Cubic HfIrCuIn from first principles

The starting structure is a calculated one from the Open Quantum Materials Database.

r2SCAN: meta-GGA DFT, gave the structure
HSE06: hybrid DFT, relaxed for itself

Computing times, on virtual CPUs of a shared AMD EPYC server
Method | k-points | One run
r2SCAN | 11×11×11 | 36 s on 1 CPU
r2SCAN+rVV10+SOC | 11×11×11 | 68 s on 1 CPU
HSE06 | 9×9×9 | 33 s on 6 CPUs
One run is the wall time to compute the 4-atom cell from scratch, at fixed geometry with those k-points, plus any analysis of its bands, orbitals and charges, which differs between methods.

The plasma energy is the unscreened one, from the bands' slopes on the Fermi surface, which was sampled on a fine grid of its own, and not on the k-mesh. It is not the plasmon's energy, which is shifted by transitions between bands. Among metals that have been measured, Drude fits to optical data mostly come within 10% of such values for simple and noble metals. They are up to about 40% lower for transition metals and their compounds, and lower still for strongly correlated ones. Spin-orbit coupling can matter with Hf and Ir: in tests on metals with 5d elements, it lowered the plasma energy by 5% typically and 17% at most. The product ρλ of resistivity and mean free path follows from the Fermi surface alone, which was sampled on a fine grid of its own, and not on the k-mesh. It assumes one mean free path λ for all electrons, and gives neither ρ nor λ by itself. The smaller it is, the less resistivity a thin film's or wire's surfaces add. As a guide to real films it is rough: among metals that have been measured, fits to resistivity against thickness match it for some, and are larger for most, at times tenfold. Spin-orbit coupling can matter with Hf and Ir: in tests on W and Pt, it raised ρλ by 10 to 25%. HSE06 tends to make a metal's bands too wide and its moments too large, so a GGA is often nearer to measurement.

The crystal is cubic, F-43m (No. 216), with a = 6.438 Å. Its sites are Cu 4d (1/4, 1/4, 3/4); In 4b (0, 0, 1/2); Hf 4a (0, 0, 0); Ir 4c (1/4, 1/4, 1/4).

Formation energy (eV/atom): r2SCAN gives −0.484, HSE06 gives −0.529
Volume per atom (Å³): r2SCAN gives 16.68, HSE06 gives 16.77
Drude plasma energy (mean over directions), in eV: r2SCAN gives 4.59
Resistivity times mean free path, ρλ (mean over directions), in 10⁻¹⁶ Ω m²: r2SCAN gives 12.0

It has no band gap in r2SCAN. It has none in HSE06 either.

At 0 K, r2SCAN finds no imaginary vibration at the zone centre.